Relaxed structures: Sc2AlGaN4

Biaxial strain was applied to Sc2AlGaN4 in the (001) plane. Positive strain is tensile. Indices refer to the conventional cell of the ordered crystal (C2/m). The atoms and the rest of the lattice relaxed, so that the only stress is the imposed one.

Sc2AlGaN4 (C2/m), relaxed in LDA (VASP):
{"group": "C2/m", "cell": {"a": 9.903, "b": 3.047, "c": 5.28, "beta": 100.31}, "sites": [["Al", "2a", 0, 0, 0], ["Ga", "2d", 0, 0.5, 0.5], ["N", "4i", 0.1166, 0.5, 0.8789], ["N", "4i", 0.1188, 0, 0.3658], ["Sc", "4i", 0.2477, 0, 0.7494]]}

Sc2AlGaN4 (C2/m), relaxed in BLYP (SIESTA):
{"group": "C2/m", "cell": {"a": 10.219, "b": 3.143, "c": 5.44, "beta": 100.43}, "sites": [["Al", "2a", 0, 0, 0], ["Ga", "2d", 0, 0.5, 0.5], ["N", "4i", 0.1172, 0.5, 0.8802], ["N", "4i", 0.1203, 0, 0.3642], ["Sc", "4i", 0.2475, 0, 0.7495]]}

Sc2AlGaN4 (C2/m), -1.2% biaxial strain in the (001) plane, relaxed in r2SCAN (our DFT code):
{"group": "C2/m", "cell": {"a": 9.901, "b": 3.038, "c": 5.369, "beta": 99.5}, "sites": [["Al", "2a", 0, 0, 0], ["Ga", "2d", 0, 0.5, 0.5], ["N", "4i", 0.1165, 0.5, 0.8817], ["N", "4i", 0.1181, 0, 0.3686], ["Sc", "4i", 0.248, 0, 0.75]]}

Sc2AlGaN4 (C2/m), -1.2% biaxial strain in the (001) plane, relaxed in PBEsol (our DFT code):
{"group": "C2/m", "cell": {"a": 9.852, "b": 3.032, "c": 5.357, "beta": 99.58}, "sites": [["Al", "2a", 0, 0, 0], ["Ga", "2d", 0, 0.5, 0.5], ["N", "4i", 0.1172, 0.5, 0.8819], ["N", "4i", 0.1187, 0, 0.3684], ["Sc", "4i", 0.2477, 0, 0.7498]]}

Sc2AlGaN4 (C2/m), -1.2% biaxial strain in the (001) plane, relaxed in LDA (VASP):
{"group": "C2/m", "cell": {"a": 9.784, "b": 3.011, "c": 5.321, "beta": 99.63}, "sites": [["Al", "2a", 0, 0, 0], ["Ga", "2d", 0, 0.5, 0.5], ["N", "4i", 0.1169, 0.5, 0.8818], ["N", "4i", 0.1184, 0, 0.3683], ["Sc", "4i", 0.2476, 0, 0.7497]]}

Sc2AlGaN4 (C2/m), -1.2% biaxial strain in the (001) plane, relaxed in BLYP (SIESTA):
{"group": "C2/m", "cell": {"a": 10.095, "b": 3.105, "c": 5.491, "beta": 99.32}, "sites": [["Al", "2a", 0, 0, 0], ["Ga", "2d", 0, 0.5, 0.5], ["N", "4i", 0.1177, 0.5, 0.8843], ["N", "4i", 0.1197, 0, 0.368], ["Sc", "4i", 0.2476, 0, 0.7502]]}

Sc2AlGaN4 (C2/m), +1.2% biaxial strain in the (001) plane, relaxed in r2SCAN (our DFT code):
{"group": "C2/m", "cell": {"a": 10.142, "b": 3.112, "c": 5.289, "beta": 101.17}, "sites": [["Al", "2a", 0, 0, 0], ["Ga", "2d", 0, 0.5, 0.5], ["N", "4i", 0.1159, 0.5, 0.8752], ["N", "4i", 0.119, 0, 0.3629], ["Sc", "4i", 0.2482, 0, 0.7493]]}

Sc2AlGaN4 (C2/m), +1.2% biaxial strain in the (001) plane, relaxed in PBEsol (our DFT code):
{"group": "C2/m", "cell": {"a": 10.092, "b": 3.105, "c": 5.279, "beta": 101.15}, "sites": [["Al", "2a", 0, 0, 0], ["Ga", "2d", 0, 0.5, 0.5], ["N", "4i", 0.1165, 0.5, 0.8758], ["N", "4i", 0.1197, 0, 0.3632], ["Sc", "4i", 0.248, 0, 0.7491]]}

Sc2AlGaN4 (C2/m), +1.2% biaxial strain in the (001) plane, relaxed in LDA (VASP):
{"group": "C2/m", "cell": {"a": 10.022, "b": 3.084, "c": 5.243, "beta": 101.1}, "sites": [["Al", "2a", 0, 0, 0], ["Ga", "2d", 0, 0.5, 0.5], ["N", "4i", 0.1162, 0.5, 0.8757], ["N", "4i", 0.1194, 0, 0.3633], ["Sc", "4i", 0.2479, 0, 0.7491]]}

Sc2AlGaN4 (C2/m), +1.2% biaxial strain in the (001) plane, relaxed in BLYP (SIESTA):
{"group": "C2/m", "cell": {"a": 10.342, "b": 3.181, "c": 5.397, "beta": 101.64}, "sites": [["Al", "2a", 0, 0, 0], ["Ga", "2d", 0, 0.5, 0.5], ["N", "4i", 0.1166, 0.5, 0.8756], ["N", "4i", 0.1214, 0, 0.3603], ["Sc", "4i", 0.2478, 0, 0.7488]]}

Sc2AlGaN4 (C2/m), +2.4% biaxial strain in the (001) plane, relaxed in r2SCAN (our DFT code):
{"group": "C2/m", "cell": {"a": 10.263, "b": 3.149, "c": 5.258, "beta": 102.12}, "sites": [["Al", "2a", 0, 0, 0], ["Ga", "2d", 0, 0.5, 0.5], ["N", "4i", 0.1156, 0.5, 0.8717], ["N", "4i", 0.1199, 0, 0.36], ["Sc", "4i", 0.2485, 0, 0.7489]]}

Sc2AlGaN4 (C2/m), +2.4% biaxial strain in the (001) plane, relaxed in PBEsol (our DFT code):
{"group": "C2/m", "cell": {"a": 10.212, "b": 3.142, "c": 5.249, "beta": 102.09}, "sites": [["Al", "2a", 0, 0, 0], ["Ga", "2d", 0, 0.5, 0.5], ["N", "4i", 0.1161, 0.5, 0.8724], ["N", "4i", 0.1207, 0, 0.3604], ["Sc", "4i", 0.2482, 0, 0.7487]]}

Sc2AlGaN4 (C2/m), +2.4% biaxial strain in the (001) plane, relaxed in LDA (VASP):
{"group": "C2/m", "cell": {"a": 10.141, "b": 3.121, "c": 5.213, "beta": 101.98}, "sites": [["Al", "2a", 0, 0, 0], ["Ga", "2d", 0, 0.5, 0.5], ["N", "4i", 0.1158, 0.5, 0.8724], ["N", "4i", 0.1203, 0, 0.3606], ["Sc", "4i", 0.2482, 0, 0.7488]]}

Sc2AlGaN4 (C2/m), +2.4% biaxial strain in the (001) plane, relaxed in BLYP (SIESTA):
{"group": "C2/m", "cell": {"a": 10.466, "b": 3.218, "c": 5.365, "beta": 102.9}, "sites": [["Al", "2a", 0, 0, 0], ["Ga", "2d", 0, 0.5, 0.5], ["N", "4i", 0.1158, 0.5, 0.8711], ["N", "4i", 0.123, 0, 0.3566], ["Sc", "4i", 0.2482, 0, 0.748]]}

Sc2AlGaN4 (C2/m), +2.4% biaxial strain in the (001) plane, other dimensions held, relaxed in r2SCAN (our DFT code):
{"group": "C2/m", "cell": {"a": 10.262, "b": 3.149, "c": 5.33, "beta": 100.53}, "sites": [["Al", "2a", 0, 0, 0], ["Ga", "2d", 0, 0.5, 0.5], ["N", "4i", 0.1162, 0.5, 0.8754], ["N", "4i", 0.1191, 0, 0.3634], ["Sc", "4i", 0.2485, 0, 0.7495]]}

Sc2AlGaN4 (C2/m), +2.4% biaxial strain in the (001) plane, other dimensions held, relaxed in PBEsol (our DFT code):
{"group": "C2/m", "cell": {"a": 10.211, "b": 3.142, "c": 5.319, "beta": 100.56}, "sites": [["Al", "2a", 0, 0, 0], ["Ga", "2d", 0, 0.5, 0.5], ["N", "4i", 0.1168, 0.5, 0.876], ["N", "4i", 0.1198, 0, 0.3637], ["Sc", "4i", 0.2483, 0, 0.7493]]}

Sc2AlGaN4 (C2/m), +2.4% biaxial strain in the (001) plane, other dimensions held, relaxed in LDA (VASP):
{"group": "C2/m", "cell": {"a": 10.141, "b": 3.121, "c": 5.284, "beta": 100.56}, "sites": [["Al", "2a", 0, 0, 0], ["Ga", "2d", 0, 0.5, 0.5], ["N", "4i", 0.1166, 0.5, 0.8759], ["N", "4i", 0.1195, 0, 0.3637], ["Sc", "4i", 0.2482, 0, 0.7493]]}

Sc2AlGaN4 (C2/m), +2.4% biaxial strain in the (001) plane, other dimensions held, relaxed in BLYP (SIESTA):
{"group": "C2/m", "cell": {"a": 10.463, "b": 3.218, "c": 5.444, "beta": 100.66}, "sites": [["Al", "2a", 0, 0, 0], ["Ga", "2d", 0, 0.5, 0.5], ["N", "4i", 0.117, 0.5, 0.8767], ["N", "4i", 0.1215, 0, 0.3614], ["Sc", "4i", 0.2482, 0, 0.7492]]}
